Relaxed structures: CaCu2Zn2

In CaCu2Zn2, one Zn atom in 10 was replaced by Ga or Ag. All runs used one cell of 25 atoms, in which the atoms and the lattice relaxed.

CaCu2Zn2 (I4/mmm), relaxed in r2SCAN (our DFT code):
{"group": "I4/mmm", "cell": {"a": 4.057, "c": 10.479}, "sites": [["Ca", "2a", 0, 0, 0], ["Cu", "4e", 0, 0, 0.386], ["Zn", "4d", 0, 0.5, 0.25]]}

CaCu2Zn2 (I4/mmm), relaxed in PBEsol (our DFT code):
{"group": "I4/mmm", "cell": {"a": 4.002, "c": 10.545}, "sites": [["Ca", "2a", 0, 0, 0], ["Cu", "4e", 0, 0, 0.3873], ["Zn", "4d", 0, 0.5, 0.25]]}

CaCu2Zn2 (I4/mmm), relaxed in HSE06 (our DFT code):
{"group": "I4/mmm", "cell": {"a": 4.106, "c": 10.773}, "sites": [["Ca", "2a", 0, 0, 0], ["Cu", "4e", 0, 0, 0.3869], ["Zn", "4d", 0, 0.5, 0.25]]}

CaCu2Zn2 (I4/mmm), relaxed in HISS (our DFT code):
{"group": "I4/mmm", "cell": {"a": 4.105, "c": 10.757}, "sites": [["Ca", "2a", 0, 0, 0], ["Cu", "4e", 0, 0, 0.3864], ["Zn", "4d", 0, 0.5, 0.25]]}

CaCu2Zn2 (I4/mmm), relaxed in vdW-DF (SIESTA):
{"group": "I4/mmm", "cell": {"a": 4.094, "c": 10.916}, "sites": [["Ca", "2a", 0, 0, 0], ["Cu", "4e", 0, 0, 0.3886], ["Zn", "4d", 0, 0.5, 0.25]]}

Ga substituting for Zn in CaCu2Zn2 (I4/mmm), 1 in 10, relaxed in r2SCAN (our DFT code):
{"group": "I-4", "cell": {"a": 9.104, "c": 10.422}, "sites": [["Ca", "2a", 0, 0, 0], ["Ca", "8g", 0.0999, 0.6992, 0.4999], ["Cu", "4e", 0, 0, 0.3859], ["Cu", "8g", 0.0999, 0.6985, 0.8854], ["Cu", "8g", 0.1014, 0.7001, 0.1148], ["Ga", "2d", 0, 0.5, 0.75], ["Zn", "2c", 0, 0.5, 0.25], ["Zn", "8g", 0.0995, 0.1994, 0.2491], ["Zn", "8g", 0.0996, 0.1986, 0.7497]]}

Ga substituting for Zn in CaCu2Zn2 (I4/mmm), 1 in 10, relaxed in PBEsol (our DFT code):
{"group": "I-4", "cell": {"a": 8.991, "c": 10.471}, "sites": [["Ca", "2a", 0, 0, 0], ["Ca", "8g", 0.1, 0.6995, 0.5], ["Cu", "4e", 0, 0, 0.3871], ["Cu", "8g", 0.0997, 0.6986, 0.8863], ["Cu", "8g", 0.101, 0.6999, 0.1132], ["Ga", "2d", 0, 0.5, 0.75], ["Zn", "2c", 0, 0.5, 0.25], ["Zn", "8g", 0.0997, 0.1997, 0.2493], ["Zn", "8g", 0.1001, 0.1982, 0.7498]]}

Ga substituting for Zn in CaCu2Zn2 (I4/mmm), 1 in 10, relaxed in HSE06 (our DFT code):
{"group": "I-4", "cell": {"a": 9.213, "c": 10.705}, "sites": [["Ca", "2a", 0, 0, 0], ["Ca", "8g", 0.0998, 0.6989, 0.4998], ["Cu", "4e", 0, 0, 0.3867], ["Cu", "8g", 0.0996, 0.697, 0.8868], ["Cu", "8g", 0.1018, 0.7007, 0.1146], ["Ga", "2d", 0, 0.5, 0.75], ["Zn", "2c", 0, 0.5, 0.25], ["Zn", "8g", 0.0987, 0.1996, 0.7496], ["Zn", "8g", 0.1002, 0.1987, 0.2486]]}

Ga substituting for Zn in CaCu2Zn2 (I4/mmm), 1 in 10, relaxed in HISS (our DFT code):
{"group": "I-4", "cell": {"a": 9.209, "c": 10.69}, "sites": [["Ca", "2a", 0, 0, 0], ["Ca", "8g", 0.0997, 0.6988, 0.4996], ["Cu", "4e", 0, 0, 0.3861], ["Cu", "8g", 0.0995, 0.6966, 0.8867], ["Cu", "8g", 0.1022, 0.701, 0.1158], ["Ga", "2d", 0, 0.5, 0.75], ["Zn", "2c", 0, 0.5, 0.25], ["Zn", "8g", 0.098, 0.2004, 0.7494], ["Zn", "8g", 0.1004, 0.1981, 0.2483]]}

Ga substituting for Zn in CaCu2Zn2 (I4/mmm), 1 in 10, relaxed in vdW-DF (SIESTA):
{"group": "I-4", "cell": {"a": 9.18, "c": 10.894}, "sites": [["Ca", "2a", 0, 0, 0], ["Ca", "8g", 0.1006, 0.6998, 0.5], ["Cu", "4e", 0, 0, 0.3889], ["Cu", "8g", 0.1003, 0.6998, 0.8871], ["Cu", "8g", 0.1006, 0.6989, 0.1105], ["Ga", "2d", 0, 0.5, 0.75], ["Zn", "2c", 0, 0.5, 0.25], ["Zn", "8g", 0.0997, 0.2002, 0.2497], ["Zn", "8g", 0.1015, 0.1951, 0.7502]]}

Ag substituting for Zn in CaCu2Zn2 (I4/mmm), 1 in 10, relaxed in r2SCAN (our DFT code):
{"group": "I-4", "cell": {"a": 9.053, "c": 10.609}, "sites": [["Ag", "2d", 0, 0.5, 0.75], ["Ca", "2a", 0, 0, 0], ["Ca", "8g", 0.0988, 0.6989, 0.4998], ["Cu", "4e", 0, 0, 0.387], ["Cu", "8g", 0.1002, 0.7016, 0.1156], ["Cu", "8g", 0.1042, 0.7088, 0.8909], ["Zn", "2c", 0, 0.5, 0.25], ["Zn", "8g", 0.0982, 0.2017, 0.7488], ["Zn", "8g", 0.099, 0.2, 0.2515]]}

Ag substituting for Zn in CaCu2Zn2 (I4/mmm), 1 in 10, relaxed in PBEsol (our DFT code):
{"group": "I-4", "cell": {"a": 8.917, "c": 10.698}, "sites": [["Ag", "2d", 0, 0.5, 0.75], ["Ca", "2a", 0, 0, 0], ["Ca", "8g", 0.0985, 0.6985, 0.5004], ["Cu", "4e", 0, 0, 0.3885], ["Cu", "8g", 0.1003, 0.7016, 0.1138], ["Cu", "8g", 0.1043, 0.7088, 0.892], ["Zn", "2c", 0, 0.5, 0.25], ["Zn", "8g", 0.0983, 0.2018, 0.7489], ["Zn", "8g", 0.0986, 0.2002, 0.2515]]}

Ag substituting for Zn in CaCu2Zn2 (I4/mmm), 1 in 10, relaxed in HSE06 (our DFT code):
{"group": "I-4", "cell": {"a": 9.143, "c": 10.936}, "sites": [["Ag", "2d", 0, 0.5, 0.75], ["Ca", "2a", 0, 0, 0], ["Ca", "8g", 0.0986, 0.6987, 0.5005], ["Cu", "4e", 0, 0, 0.388], ["Cu", "8g", 0.1001, 0.7018, 0.1143], ["Cu", "8g", 0.1042, 0.7083, 0.8917], ["Zn", "2c", 0, 0.5, 0.25], ["Zn", "8g", 0.098, 0.2021, 0.749], ["Zn", "8g", 0.0988, 0.2003, 0.2514]]}

Ag substituting for Zn in CaCu2Zn2 (I4/mmm), 1 in 10, relaxed in HISS (our DFT code):
{"group": "I-4", "cell": {"a": 9.145, "c": 10.922}, "sites": [["Ag", "2d", 0, 0.5, 0.75], ["Ca", "2a", 0, 0, 0], ["Ca", "8g", 0.0986, 0.6988, 0.5003], ["Cu", "4e", 0, 0, 0.3874], ["Cu", "8g", 0.0998, 0.7021, 0.1151], ["Cu", "8g", 0.1044, 0.7086, 0.8915], ["Zn", "2c", 0, 0.5, 0.25], ["Zn", "8g", 0.0977, 0.202, 0.7489], ["Zn", "8g", 0.0993, 0.2002, 0.2516]]}

Ag substituting for Zn in CaCu2Zn2 (I4/mmm), 1 in 10, relaxed in vdW-DF (SIESTA):
{"group": "I-4", "cell": {"a": 9.124, "c": 11.099}, "sites": [["Ag", "2d", 0, 0.5, 0.75], ["Ca", "2a", 0, 0, 0], ["Ca", "8g", 0.0989, 0.6987, 0.5016], ["Cu", "4e", 0, 0, 0.3901], ["Cu", "8g", 0.0998, 0.6994, 0.1097], ["Cu", "8g", 0.1051, 0.71, 0.891], ["Zn", "2c", 0, 0.5, 0.25], ["Zn", "8g", 0.0972, 0.2021, 0.2519], ["Zn", "8g", 0.1007, 0.198, 0.7499]]}
